Relaxed structures: NbBiCl

Sheets with different numbers of (0001) layers were taken from layered NbBiCl, stacked as in the bulk. Indices refer to the conventional cell of the ordered crystal (P3m1). Each sheet stands free in vacuum, and its atoms and in-plane lattice relaxed.

A sheet of NbBiCl (P3m1), 1 layer, unstable to distortion according to a learned potential, relaxed in PBE+D3(BJ) (VASP):
3
Lattice="3.2401 0 0 -1.62 2.806 0 0 0 17.0986" pbc="T T F"
Cl 0 1.871 6.49
Nb 0 0 8.177
Bi 1.62 0.935 10.608

A sheet of NbBiCl (P3m1), 2 layers, relaxed in PBE+D3(BJ) (VASP):
6
Lattice="3.2376 0 0 -1.6188 2.8039 0 0 0 24.5915" pbc="T T F"
Cl 0 1.869 6.466
Nb 0 0 8.153
Bi 1.619 0.935 10.587
Cl 0 1.869 14.009
Nb 0 0 15.692
Bi 1.619 0.935 18.12

A sheet of NbBiCl (P3m1), 3 layers, relaxed in PBE+D3(BJ) (VASP):
9
Lattice="3.2366 0 0 -1.6183 2.803 0 0 0 32.0844" pbc="T T F"
Cl 0 1.869 6.454
Nb 0 0 8.142
Bi 1.618 0.934 10.576
Cl 0 1.869 13.989
Nb 0 0 15.671
Bi 1.618 0.934 18.1
Cl 0 1.869 21.512
Nb 0 0 23.195
Bi 1.618 0.934 25.623
